Relaxed structures: PtNiSi2

Films of PtNiSi2 with (100) faces were cut to different thicknesses. Each has the bulk's composition, and bare surfaces. Indices refer to the conventional cell of the ordered crystal (Pmn21). The in-plane lattice was held at the bulk's, and all atoms relaxed.

The (100) surface of PtNiSi2 (Pmn21), 3.5 Å film, relaxed in PBEsol (VASP):
8
Lattice="5.3413 0 0 0 5.7586 0 0 0 14.7488" pbc="T T F"
Si 0.323 3.223 6.549
Si 3.103 5.442 6.49
Pt 1.281 1.119 6.68
Ni 3.924 1.733 6.91
Ni 1.418 4.612 7.839
Pt 4.061 3.998 8.069
Si 5.018 0.344 8.2
Si 2.238 2.562 8.259
